Relaxed structures: Sc2TiZn6

Films of Sc2TiZn6 with (10-10) faces were cut to different thicknesses. Each has the bulk's composition, and bare surfaces. Indices refer to the conventional cell of the ordered crystal (P6/mmm). On the hexagonal axes of the simpler crystal in which Sc and Ti aren't told apart, (10-10) is of the type {11-20}. The in-plane lattice was held at the bulk's, and all atoms relaxed.

Sc2TiZn6 (P6/mmm), spin-polarized, relaxed in PBEsol:
{"group": "P6/mmm", "cell": {"a": 7.401, "c": 3.017}, "sites": [["Sc", "2c", "1/3", "2/3", 0], ["Ti", "1a", 0, 0, 0], ["Zn", "6k", 0, 0.3292, 0.5]]}

The (10-10) surface of Sc2TiZn6 (P6/mmm), 6.4 Å film, spin-polarized, relaxed in r2SCAN:
9
Lattice="3.0859 0 0 0 7.4211 0 0 0 17.2728" pbc="T T F"
Sc 0 0 6.548
Zn 1.543 2.476 6.494
Zn 1.543 4.945 6.494
Zn 1.543 1.25 8.636
Ti 0 3.711 8.636
Zn 1.543 6.171 8.636
Sc 0 0 10.724
Zn 1.543 2.476 10.779
Zn 1.543 4.945 10.779

The (10-10) surface of Sc2TiZn6 (P6/mmm), 6.4 Å film, spin-polarized, relaxed in PBEsol:
9
Lattice="3.0168 0 0 0 7.4008 0 0 0 17.2728" pbc="T T F"
Sc 0 0 6.518
Zn 1.508 2.477 6.499
Zn 1.508 4.924 6.499
Zn 1.508 1.26 8.636
Ti 0 3.7 8.636
Zn 1.508 6.141 8.636
Sc 0 0 10.755
Zn 1.508 2.477 10.773
Zn 1.508 4.924 10.773

The (10-10) surface of Sc2TiZn6 (P6/mmm), 12.8 Å film, spin-polarized, relaxed in r2SCAN:
18
Lattice="3.0859 0 0 0 7.4211 0 0 0 23.6821" pbc="T T F"
Sc 0 0 6.492
Zn 1.543 2.477 6.481
Zn 1.543 4.944 6.481
Zn 1.543 1.257 8.63
Ti 0 3.711 8.609
Zn 1.543 6.164 8.63
Zn 1.543 2.489 10.744
Zn 1.543 4.932 10.744
Sc 0 0 10.758
Zn 1.543 1.222 12.938
Sc 0 3.711 12.924
Zn 1.543 6.199 12.938
Ti 0 0 15.073
Zn 1.543 2.454 15.052
Zn 1.543 4.967 15.052
Zn 1.543 1.233 17.201
Sc 0 3.711 17.19
Zn 1.543 6.188 17.201

The (10-10) surface of Sc2TiZn6 (P6/mmm), 12.8 Å film, spin-polarized, relaxed in PBEsol:
18
Lattice="3.0168 0 0 0 7.4008 0 0 0 23.6821" pbc="T T F"
Sc 0 0 6.519
Zn 1.508 2.472 6.494
Zn 1.508 4.929 6.494
Zn 1.508 1.264 8.643
Ti 0 3.7 8.587
Zn 1.508 6.136 8.643
Zn 1.508 2.488 10.748
Zn 1.508 4.913 10.748
Sc 0 0 10.755
Zn 1.508 1.212 12.934
Sc 0 3.7 12.927
Zn 1.508 6.189 12.934
Zn 1.508 2.436 15.039
Zn 1.508 4.965 15.039
Ti 0 0 15.095
Zn 1.508 1.229 17.189
Sc 0 3.7 17.163
Zn 1.508 6.172 17.189

The (10-10) surface of Sc2TiZn6 (P6/mmm), 19.2 Å film, spin-polarized, relaxed in r2SCAN:
27
Lattice="3.0859 0 0 0 7.4211 0 0 0 30.0914" pbc="T T F"
Sc 0 0 6.484
Zn 1.543 2.476 6.475
Zn 1.543 4.945 6.475
Zn 1.543 1.257 8.623
Ti 0 3.711 8.597
Zn 1.543 6.164 8.623
Sc 0 0 10.75
Zn 1.543 2.489 10.734
Zn 1.543 4.932 10.734
Zn 1.543 1.224 12.925
Sc 0 3.711 12.903
Zn 1.543 6.197 12.925
Ti 0 0 15.046
Zn 1.543 2.449 15.046
Zn 1.543 4.972 15.046
Zn 1.543 1.224 17.166
Sc 0 3.711 17.189
Zn 1.543 6.197 17.166
Sc 0 0 19.341
Zn 1.543 2.489 19.357
Zn 1.543 4.932 19.357
Zn 1.543 1.257 21.469
Ti 0 3.711 21.494
Zn 1.543 6.164 21.469
Sc 0 0 23.607
Zn 1.543 2.476 23.616
Zn 1.543 4.945 23.616

The (10-10) surface of Sc2TiZn6 (P6/mmm), 19.2 Å film, spin-polarized, relaxed in PBEsol:
27
Lattice="3.0168 0 0 0 7.4008 0 0 0 30.0914" pbc="T T F"
Sc 0 0 6.52
Zn 1.508 2.471 6.499
Zn 1.508 4.93 6.499
Zn 1.508 1.261 8.645
Ti 0 3.7 8.585
Zn 1.508 6.139 8.645
Zn 1.508 2.488 10.745
Zn 1.508 4.913 10.745
Sc 0 0 10.762
Zn 1.508 1.218 12.932
Sc 0 3.7 12.916
Zn 1.508 6.183 12.932
Ti 0 0 15.046
Zn 1.508 2.434 15.046
Zn 1.508 4.967 15.046
Zn 1.508 1.218 17.159
Sc 0 3.7 17.176
Zn 1.508 6.183 17.159
Sc 0 0 19.329
Zn 1.508 2.488 19.346
Zn 1.508 4.913 19.346
Zn 1.508 1.261 21.447
Zn 1.508 6.139 21.447
Ti 0 3.7 21.506
Sc 0 0 23.572
Zn 1.508 2.471 23.592
Zn 1.508 4.93 23.592
